Computed properties of CaHgI3 (R3c)

This crystal was modelled from CaHgH3 (R3c; itself made from LiMgH3 by substitution) by replacing H by I.

How was it computed?
PBEsol: plane-wave DFT, gave the structure
PET-MAD-S 1.6: machine-learned potential, relaxed for itself
r2SCAN: meta-GGA DFT, relaxed for itself

Computing times, on virtual CPUs of a shared Intel Xeon (Granite Rapids) server
Method | k-points | One run
PBEsol | 6×6×6 | 91 s on 1 CPU
r2SCAN | 6×6×6 | 2.8 min on 2 CPUs
PET-MAD-S 1.6 | n/a | under 1 s on 1 CPU
One run is the wall time to compute the 10-atom cell from scratch, at fixed geometry with those k-points, plus any analysis of its bands, orbitals and charges, which differs between methods.

A machine-learned potential finds that this structure, once disturbed, distorts and gains at least 36 meV per atom. The density of states is a broadened average over interpolated bands, and can be 20% or more from the value at the Fermi level itself. The formation energy's elemental references include the I2 molecule.

Where are the atoms?
data_CaHgI3
_symmetry_space_group_name_H-M 'R3c'
_symmetry_Int_Tables_number 161
_cell_length_a 7.795
_cell_length_b 7.795
_cell_length_c 21.716
_cell_angle_alpha 90
_cell_angle_beta 90
_cell_angle_gamma 120
loop_
_atom_site_label
_atom_site_fract_x
_atom_site_fract_y
_atom_site_fract_z
I1 0.3445 0.0068 0.23
Ca1 0 0 0.4831
Hg1 0 0 0.3066

What is known of its stability?
At 0 K, PET-MAD-S 1.6 finds it unstable, with imaginary vibration at the zone centre (down to 53i cm⁻¹).

What does the calculation predict?
Property | Method and value
Formation energy (eV/atom) | PBEsol gives −1.109, PET-MAD-S 1.6 gives −1.236, r2SCAN gives −1.209
Volume per atom (Å³) | PBEsol gives 38.09, PET-MAD-S 1.6 gives 40.41, r2SCAN gives 40.21
Bulk modulus (GPa) | PET-MAD-S 1.6 gives 21
Density of states at E_F (states/eV per atom) | PBEsol gives 0.47, r2SCAN gives 0.49

It has no band gap in PBEsol, and the states at the Fermi level are mainly Hg s and I p.